Relaxed structures: Fe3PdNi2

Biaxial strain was applied to Fe3PdNi2 in the (001) plane. Positive strain is tensile. Indices refer to the conventional cell of the ordered crystal (C2/m). The atoms and the rest of the lattice relaxed, so that the only stress is the imposed one.

Fe3PdNi2 (C2/m), -2% biaxial strain in the (001) plane, spin-polarized, relaxed in PBEsol (VASP):
{"group": "C2/m", "cell": {"a": 10.504, "b": 2.535, "c": 5.306, "beta": 104.18}, "sites": [["Fe", "2a", 0, 0, 0], ["Fe", "4i", 0.1732, 0.5, 0.836], ["Ni", "4i", 0.1707, 0.5, 0.3255], ["Pd", "2c", 0, 0, 0.5]]}

Fe3PdNi2 (C2/m), -1% biaxial strain in the (001) plane, spin-polarized, relaxed in PBEsol (VASP):
{"group": "C2/m", "cell": {"a": 10.611, "b": 2.561, "c": 5.249, "beta": 104.13}, "sites": [["Fe", "2a", 0, 0, 0], ["Fe", "4i", 0.1737, 0.5, 0.835], ["Ni", "4i", 0.1703, 0.5, 0.3262], ["Pd", "2c", 0, 0, 0.5]]}

Fe3PdNi2 (C2/m), +1% biaxial strain in the (001) plane, spin-polarized, relaxed in PBEsol (VASP):
{"group": "C2/m", "cell": {"a": 10.825, "b": 2.612, "c": 5.159, "beta": 104.37}, "sites": [["Fe", "2a", 0, 0, 0], ["Fe", "4i", 0.1751, 0.5, 0.8328], ["Ni", "4i", 0.1693, 0.5, 0.327], ["Pd", "2c", 0, 0, 0.5]]}

Fe3PdNi2 (C2/m), +2% biaxial strain in the (001) plane, spin-polarized, relaxed in PBEsol (VASP):
{"group": "C2/m", "cell": {"a": 10.932, "b": 2.638, "c": 5.124, "beta": 104.63}, "sites": [["Fe", "2a", 0, 0, 0], ["Fe", "4i", 0.1758, 0.5, 0.8318], ["Ni", "4i", 0.1687, 0.5, 0.3271], ["Pd", "2c", 0, 0, 0.5]]}

Fe3PdNi2 (C2/m), +2% biaxial strain in the (001) plane, other dimensions held, spin-polarized, relaxed in PBEsol (VASP):
{"group": "C2/m", "cell": {"a": 10.932, "b": 2.638, "c": 5.207, "beta": 104.48}, "sites": [["Fe", "2a", 0, 0, 0], ["Fe", "4i", 0.1757, 0.5, 0.8317], ["Ni", "4i", 0.1688, 0.5, 0.3265], ["Pd", "2c", 0, 0, 0.5]]}
